RbCaVI2Cl4 (C2)

This crystal was modelled from RbCaVCl6 (P312) by replacing 33.3% of the Cl by I in an ordered pattern.

How was it computed?
We optimised the atoms and lattice with plane-wave r2SCAN in VASP, keeping the symmetry. We then ran the hybrid HSE06 (VASP) on the result. For comparison we relaxed it with PBEsol (VASP).

Computing times, on virtual CPUs of a shared Intel Xeon server
Method | k-points | One run
r2SCAN (VASP) | 6×6×5 | 7.2 min on 16 CPUs
PBEsol (VASP) | 6×6×5 | 3.3 min on 8 CPUs
HSE06 (VASP) | 3×3×3 | 11 min on 16 CPUs
One run is the wall time to compute the 9-atom cell from scratch, at fixed geometry with those k-points, plus any analysis of its bands, orbitals and charges, which differs between methods.

Spin-orbit coupling is left out of the properties listed below, though the crystal holds I. The formation energy's elemental references include the I2 molecule. The spins were started parallel, and another order may lie lower.

What does the calculation predict?
Property | r2SCAN | HSE06 | PBEsol
Band gap (eV) | 0.86 | 2.53 | 0.00
Formation energy (eV/atom) | −1.919 | n/a | −1.643
Spin moment per atom (μB) | 0.22 | 0.22 | 0.22
Volume per atom (Å³) | 34.33 | n/a | 33.11

In r2SCAN the valence edge is mainly V d; the conduction edge is mainly V d. PBEsol+DMFT in the program w2dynamics has no result, as its self-consistent loop didn't settle.

What is known of its stability?
At 0 K, the machine-learned potential PET-OMat-S finds no imaginary vibration in a supercell of 72 atoms. Its r2SCAN energy of mixing from RbCaVCl6 and RbCaVI6 in the P312 structure is −39 meV/atom.

Where are the atoms?
{"space_group": "C2 (No. 5)", "abc_angstrom": [7.165, 11.664, 7.457], "angles": [90, 97.47, 90], "sites": [["Cl", "4c", 0.1724, 0.4723, 0.6706], ["I", "4c", 0.2552, 0.3208, 0.2358], ["Cl", "4c", 0.1861, 0.1864, 0.6711], ["Ca", "2b", 0, 0.6583, 0.5], ["V", "2b", 0, 0.325, 0.5], ["Rb", "2a", 0, 0.0578, 0]]}